Tetragonal Cs3NiF5 from first principles

This crystal was modelled from Cs3PdF5 (P4/mbm) by replacing Pd by Ni.

Method
We optimised the atoms and lattice with plane-wave r2SCAN in VASP, keeping the symmetry. We then ran PBEsol (GPAW) on the result. For comparison we relaxed it with PBE (Quantum ESPRESSO) and the machine-learned potential MACE-MPA-0.

Computing times, on virtual CPUs of a shared server
Method | k-points | One run
r2SCAN (VASP) | 3×3×3 | not given
r2SCAN (GPAW) | 3×3×3 | 9.1 min on 8 CPUs
PBE (Quantum ESPRESSO) | 3×3×3 | not given
PBEsol (GPAW) | 3×3×3 | 3.1 min on 2 CPUs
MACE-MPA-0 | n/a | under 1 s on 1 CPU
One run is the wall time to compute the 18-atom cell from scratch, at fixed geometry with those k-points, plus any analysis of its bands, orbitals and charges, which differs between methods.

A machine-learned potential finds that this structure, once disturbed, distorts and gains at least 15 meV per atom. The properties listed below are for a state with no moment on Ni.

Structure
The crystal is tetragonal (P4/mbm). Its primitive cell in POSCAR format:
Cs3NiF5
1.0
7.8392 0 0
0 7.8392 0
0 0 6.4711
F Ni Cs
10 2 6
Direct
0 0 0.5
0.5 0.5 0.5
0.1171 0.6171 0.1957
0.8829 0.3829 0.8043
0.8829 0.3829 0.1957
0.6171 0.8829 0.1957
0.6171 0.8829 0.8043
0.1171 0.6171 0.8043
0.3829 0.1171 0.8043
0.3829 0.1171 0.1957
0.5 0 0
0 0.5 0
0.6794 0.1794 0.5
0.3206 0.8206 0.5
0.1794 0.3206 0.5
0.8206 0.6794 0.5
0 0 0
0.5 0.5 0

Properties
Property | r2SCAN | PBE | MACE-MPA-0 | PBEsol
Band gap (eV) | 1.92 | 1.26 | n/a | 1.21
Formation energy (eV/atom) | −2.626 | −2.369 | n/a | n/a
Volume per atom (Å³) | 22.09 | 23.45 | 24.23 | n/a

In r2SCAN the valence edge is mainly Ni d; the conduction edge is mainly Ni d and F p.

Stability
At 0 K, MACE-MPA-0 finds it unstable, with imaginary vibration at the zone centre (down to 68i cm⁻¹).